Relaxed structures: YPdAl5

A uniaxial stress strained YPdAl5 along [100]. Positive strain is tensile. Indices refer to the conventional cell of the ordered crystal (P4/mmm). The atoms and the rest of the lattice relaxed, so that the only stress is the imposed one.

YPdAl5 (P4/mmm), relaxed in rVV10 (our DFT code):
{"group": "P4/mmm", "cell": {"a": 4.343, "c": 6.912}, "sites": [["Al", "1c", 0.5, 0.5, 0], ["Al", "4i", 0, 0.5, 0.297], ["Pd", "1b", 0, 0, 0.5], ["Y", "1a", 0, 0, 0]]}

YPdAl5 (P4/mmm), relaxed in r2SCAN+D3(BJ)-ATM (our DFT code):
{"group": "P4/mmm", "cell": {"a": 4.287, "c": 6.853}, "sites": [["Al", "1c", 0.5, 0.5, 0], ["Al", "4i", 0, 0.5, 0.299], ["Pd", "1b", 0, 0, 0.5], ["Y", "1a", 0, 0, 0]]}

YPdAl5 (P4/mmm), relaxed in HSE06 (our DFT code):
{"group": "P4/mmm", "cell": {"a": 4.305, "c": 6.868}, "sites": [["Al", "1c", 0.5, 0.5, 0], ["Al", "4i", 0, 0.5, 0.2996], ["Pd", "1b", 0, 0, 0.5], ["Y", "1a", 0, 0, 0]]}

YPdAl5 (P4/mmm), relaxed in HISS+SOC (our DFT code):
{"group": "P4/mmm", "cell": {"a": 4.298, "c": 6.853}, "sites": [["Al", "1c", 0.5, 0.5, 0], ["Al", "4i", 0, 0.5, 0.2996], ["Pd", "1b", 0, 0, 0.5], ["Y", "1a", 0, 0, 0]]}

YPdAl5 (P4/mmm), -1% uniaxial strain along [100], relaxed in r2SCAN (our DFT code):
{"group": "Pmmm", "cell": {"a": 4.262, "b": 4.308, "c": 6.894}, "sites": [["Al", "1f", 0.5, 0.5, 0], ["Al", "2r", 0, 0.5, 0.2993], ["Al", "2s", 0.5, 0, 0.2991], ["Pd", "1c", 0, 0, 0.5], ["Y", "1a", 0, 0, 0]]}

YPdAl5 (P4/mmm), -1% uniaxial strain along [100], relaxed in PBEsol (VASP):
{"group": "Pmmm", "cell": {"a": 4.242, "b": 4.289, "c": 6.872}, "sites": [["Al", "1f", 0.5, 0.5, 0], ["Al", "2r", 0, 0.5, 0.2988], ["Al", "2s", 0.5, 0, 0.2984], ["Pd", "1c", 0, 0, 0.5], ["Y", "1a", 0, 0, 0]]}

YPdAl5 (P4/mmm), -1% uniaxial strain along [100], relaxed in rVV10 (our DFT code):
{"group": "Pmmm", "cell": {"a": 4.3, "b": 4.346, "c": 6.933}, "sites": [["Al", "1f", 0.5, 0.5, 0], ["Al", "2r", 0, 0.5, 0.2971], ["Al", "2s", 0.5, 0, 0.2968], ["Pd", "1c", 0, 0, 0.5], ["Y", "1a", 0, 0, 0]]}

YPdAl5 (P4/mmm), -1% uniaxial strain along [100], relaxed in r2SCAN+D3(BJ)-ATM (our DFT code):
{"group": "Pmmm", "cell": {"a": 4.245, "b": 4.29, "c": 6.87}, "sites": [["Al", "1f", 0.5, 0.5, 0], ["Al", "2r", 0, 0.5, 0.299], ["Al", "2s", 0.5, 0, 0.2987], ["Pd", "1c", 0, 0, 0.5], ["Y", "1a", 0, 0, 0]]}

YPdAl5 (P4/mmm), -1% uniaxial strain along [100], relaxed in HSE06 (our DFT code):
{"group": "Pmmm", "cell": {"a": 4.262, "b": 4.309, "c": 6.882}, "sites": [["Al", "1f", 0.5, 0.5, 0], ["Al", "2r", 0, 0.5, 0.2996], ["Al", "2s", 0.5, 0, 0.2993], ["Pd", "1c", 0, 0, 0.5], ["Y", "1a", 0, 0, 0]]}

YPdAl5 (P4/mmm), -1% uniaxial strain along [100], relaxed in HISS+SOC (our DFT code):
{"group": "Pmmm", "cell": {"a": 4.255, "b": 4.301, "c": 6.869}, "sites": [["Al", "1f", 0.5, 0.5, 0], ["Al", "2r", 0, 0.5, 0.2997], ["Al", "2s", 0.5, 0, 0.2993], ["Pd", "1c", 0, 0, 0.5], ["Y", "1a", 0, 0, 0]]}

YPdAl5 (P4/mmm), -0.5% uniaxial strain along [100], relaxed in r2SCAN (our DFT code):
{"group": "Pmmm", "cell": {"a": 4.284, "b": 4.307, "c": 6.885}, "sites": [["Al", "1f", 0.5, 0.5, 0], ["Al", "2r", 0, 0.5, 0.2993], ["Al", "2s", 0.5, 0, 0.2992], ["Pd", "1c", 0, 0, 0.5], ["Y", "1a", 0, 0, 0]]}

YPdAl5 (P4/mmm), -0.5% uniaxial strain along [100], relaxed in PBEsol (VASP):
{"group": "Pmmm", "cell": {"a": 4.263, "b": 4.287, "c": 6.863}, "sites": [["Al", "1f", 0.5, 0.5, 0], ["Al", "2r", 0, 0.5, 0.2988], ["Al", "2s", 0.5, 0, 0.2986], ["Pd", "1c", 0, 0, 0.5], ["Y", "1a", 0, 0, 0]]}

YPdAl5 (P4/mmm), -0.5% uniaxial strain along [100], relaxed in rVV10 (our DFT code):
{"group": "Pmmm", "cell": {"a": 4.321, "b": 4.344, "c": 6.922}, "sites": [["Al", "1f", 0.5, 0.5, 0], ["Al", "2r", 0, 0.5, 0.2971], ["Al", "2s", 0.5, 0, 0.2969], ["Pd", "1c", 0, 0, 0.5], ["Y", "1a", 0, 0, 0]]}

YPdAl5 (P4/mmm), -0.5% uniaxial strain along [100], relaxed in r2SCAN+D3(BJ)-ATM (our DFT code):
{"group": "Pmmm", "cell": {"a": 4.266, "b": 4.289, "c": 6.861}, "sites": [["Al", "1f", 0.5, 0.5, 0], ["Al", "2r", 0, 0.5, 0.299], ["Al", "2s", 0.5, 0, 0.2989], ["Pd", "1c", 0, 0, 0.5], ["Y", "1a", 0, 0, 0]]}

YPdAl5 (P4/mmm), -0.5% uniaxial strain along [100], relaxed in HSE06 (our DFT code):
{"group": "Pmmm", "cell": {"a": 4.284, "b": 4.307, "c": 6.875}, "sites": [["Al", "1f", 0.5, 0.5, 0], ["Al", "2r", 0, 0.5, 0.2996], ["Al", "2s", 0.5, 0, 0.2994], ["Pd", "1c", 0, 0, 0.5], ["Y", "1a", 0, 0, 0]]}

YPdAl5 (P4/mmm), -0.5% uniaxial strain along [100], relaxed in HISS+SOC (our DFT code):
{"group": "Pmmm", "cell": {"a": 4.276, "b": 4.3, "c": 6.861}, "sites": [["Al", "1f", 0.5, 0.5, 0], ["Al", "2r", 0, 0.5, 0.2996], ["Al", "2s", 0.5, 0, 0.2995], ["Pd", "1c", 0, 0, 0.5], ["Y", "1a", 0, 0, 0]]}

YPdAl5 (P4/mmm), +0.5% uniaxial strain along [100], relaxed in r2SCAN (our DFT code):
{"group": "Pmmm", "cell": {"a": 4.304, "b": 4.327, "c": 6.868}, "sites": [["Al", "1f", 0.5, 0.5, 0], ["Al", "2r", 0, 0.5, 0.2993], ["Al", "2s", 0.5, 0, 0.2993], ["Pd", "1c", 0, 0, 0.5], ["Y", "1a", 0, 0, 0]]}

YPdAl5 (P4/mmm), +0.5% uniaxial strain along [100], relaxed in PBEsol (VASP):
{"group": "Pmmm", "cell": {"a": 4.283, "b": 4.306, "c": 6.846}, "sites": [["Al", "1f", 0.5, 0.5, 0], ["Al", "2r", 0, 0.5, 0.2989], ["Al", "2s", 0.5, 0, 0.2987], ["Pd", "1c", 0, 0, 0.5], ["Y", "1a", 0, 0, 0]]}

YPdAl5 (P4/mmm), +0.5% uniaxial strain along [100], relaxed in rVV10 (our DFT code):
{"group": "Pmmm", "cell": {"a": 4.342, "b": 4.365, "c": 6.902}, "sites": [["Al", "1f", 0.5, 0.5, 0], ["Al", "2r", 0, 0.5, 0.2971], ["Al", "2s", 0.5, 0, 0.297], ["Pd", "1c", 0, 0, 0.5], ["Y", "1a", 0, 0, 0]]}

YPdAl5 (P4/mmm), +0.5% uniaxial strain along [100], relaxed in r2SCAN+D3(BJ)-ATM (our DFT code):
{"group": "Pmmm", "cell": {"a": 4.286, "b": 4.309, "c": 6.844}, "sites": [["Al", "1f", 0.5, 0.5, 0], ["Al", "2r", 0, 0.5, 0.2991], ["Al", "2s", 0.5, 0, 0.299], ["Pd", "1c", 0, 0, 0.5], ["Y", "1a", 0, 0, 0]]}

YPdAl5 (P4/mmm), +0.5% uniaxial strain along [100], relaxed in HSE06 (our DFT code):
{"group": "Pmmm", "cell": {"a": 4.304, "b": 4.327, "c": 6.86}, "sites": [["Al", "1f", 0.5, 0.5, 0], ["Al", "2r", 0, 0.5, 0.2997], ["Al", "2s", 0.5, 0, 0.2995], ["Pd", "1c", 0, 0, 0.5], ["Y", "1a", 0, 0, 0]]}

YPdAl5 (P4/mmm), +0.5% uniaxial strain along [100], relaxed in HISS+SOC (our DFT code):
{"group": "Pmmm", "cell": {"a": 4.297, "b": 4.319, "c": 6.846}, "sites": [["Al", "1f", 0.5, 0.5, 0], ["Al", "2r", 0, 0.5, 0.2998], ["Al", "2s", 0.5, 0, 0.2996], ["Pd", "1c", 0, 0, 0.5], ["Y", "1a", 0, 0, 0]]}

YPdAl5 (P4/mmm), +1% uniaxial strain along [100], relaxed in r2SCAN (our DFT code):
{"group": "Pmmm", "cell": {"a": 4.303, "b": 4.348, "c": 6.859}, "sites": [["Al", "1f", 0.5, 0.5, 0], ["Al", "2r", 0, 0.5, 0.2994], ["Al", "2s", 0.5, 0, 0.2992], ["Pd", "1c", 0, 0, 0.5], ["Y", "1a", 0, 0, 0]]}

YPdAl5 (P4/mmm), +1% uniaxial strain along [100], relaxed in PBEsol (VASP):
{"group": "Pmmm", "cell": {"a": 4.281, "b": 4.328, "c": 6.838}, "sites": [["Al", "1f", 0.5, 0.5, 0], ["Al", "2r", 0, 0.5, 0.299], ["Al", "2s", 0.5, 0, 0.2986], ["Pd", "1c", 0, 0, 0.5], ["Y", "1a", 0, 0, 0]]}

YPdAl5 (P4/mmm), +1% uniaxial strain along [100], relaxed in rVV10 (our DFT code):
{"group": "Pmmm", "cell": {"a": 4.341, "b": 4.387, "c": 6.892}, "sites": [["Al", "1f", 0.5, 0.5, 0], ["Al", "2r", 0, 0.5, 0.2972], ["Al", "2s", 0.5, 0, 0.2969], ["Pd", "1c", 0, 0, 0.5], ["Y", "1a", 0, 0, 0]]}

YPdAl5 (P4/mmm), +1% uniaxial strain along [100], relaxed in r2SCAN+D3(BJ)-ATM (our DFT code):
{"group": "Pmmm", "cell": {"a": 4.285, "b": 4.33, "c": 6.836}, "sites": [["Al", "1f", 0.5, 0.5, 0], ["Al", "2r", 0, 0.5, 0.2991], ["Al", "2s", 0.5, 0, 0.2989], ["Pd", "1c", 0, 0, 0.5], ["Y", "1a", 0, 0, 0]]}

YPdAl5 (P4/mmm), +1% uniaxial strain along [100], relaxed in HSE06 (our DFT code):
{"group": "Pmmm", "cell": {"a": 4.303, "b": 4.348, "c": 6.853}, "sites": [["Al", "1f", 0.5, 0.5, 0], ["Al", "2r", 0, 0.5, 0.2998], ["Al", "2s", 0.5, 0, 0.2995], ["Pd", "1c", 0, 0, 0.5], ["Y", "1a", 0, 0, 0]]}

YPdAl5 (P4/mmm), +1% uniaxial strain along [100], relaxed in HISS+SOC (our DFT code):
{"group": "Pmmm", "cell": {"a": 4.296, "b": 4.341, "c": 6.839}, "sites": [["Al", "1f", 0.5, 0.5, 0], ["Al", "2r", 0, 0.5, 0.2998], ["Al", "2s", 0.5, 0, 0.2996], ["Pd", "1c", 0, 0, 0.5], ["Y", "1a", 0, 0, 0]]}

YPdAl5 (P4/mmm), +1% uniaxial strain along [100], other dimensions held, relaxed in r2SCAN (our DFT code):
{"group": "Pmmm", "cell": {"a": 4.305, "b": 4.348, "c": 6.877}, "sites": [["Al", "1f", 0.5, 0.5, 0], ["Al", "2r", 0, 0.5, 0.2995], ["Al", "2s", 0.5, 0, 0.2994], ["Pd", "1c", 0, 0, 0.5], ["Y", "1a", 0, 0, 0]]}

YPdAl5 (P4/mmm), +1% uniaxial strain along [100], other dimensions held, relaxed in PBEsol (VASP):
{"group": "Pmmm", "cell": {"a": 4.285, "b": 4.328, "c": 6.855}, "sites": [["Al", "1f", 0.5, 0.5, 0], ["Al", "2r", 0, 0.5, 0.2991], ["Al", "2s", 0.5, 0, 0.2988], ["Pd", "1c", 0, 0, 0.5], ["Y", "1a", 0, 0, 0]]}

YPdAl5 (P4/mmm), +1% uniaxial strain along [100], other dimensions held, relaxed in rVV10 (our DFT code):
{"group": "Pmmm", "cell": {"a": 4.343, "b": 4.387, "c": 6.913}, "sites": [["Al", "1f", 0.5, 0.5, 0], ["Al", "2r", 0, 0.5, 0.2973], ["Al", "2s", 0.5, 0, 0.2971], ["Pd", "1c", 0, 0, 0.5], ["Y", "1a", 0, 0, 0]]}

YPdAl5 (P4/mmm), +1% uniaxial strain along [100], other dimensions held, relaxed in r2SCAN+D3(BJ)-ATM (our DFT code):
{"group": "Pmmm", "cell": {"a": 4.287, "b": 4.33, "c": 6.852}, "sites": [["Al", "1f", 0.5, 0.5, 0], ["Al", "2r", 0, 0.5, 0.2992], ["Al", "2s", 0.5, 0, 0.2991], ["Pd", "1c", 0, 0, 0.5], ["Y", "1a", 0, 0, 0]]}

YPdAl5 (P4/mmm), +1% uniaxial strain along [100], other dimensions held, relaxed in HSE06 (our DFT code):
{"group": "Pmmm", "cell": {"a": 4.305, "b": 4.348, "c": 6.868}, "sites": [["Al", "1f", 0.5, 0.5, 0], ["Al", "2r", 0, 0.5, 0.2999], ["Al", "2s", 0.5, 0, 0.2996], ["Pd", "1c", 0, 0, 0.5], ["Y", "1a", 0, 0, 0]]}

YPdAl5 (P4/mmm), +1% uniaxial strain along [100], other dimensions held, relaxed in HISS+SOC (our DFT code):
{"group": "Pmmm", "cell": {"a": 4.298, "b": 4.341, "c": 6.855}, "sites": [["Al", "1f", 0.5, 0.5, 0], ["Al", "2r", 0, 0.5, 0.2999], ["Al", "2s", 0.5, 0, 0.2997], ["Pd", "1c", 0, 0, 0.5], ["Y", "1a", 0, 0, 0]]}
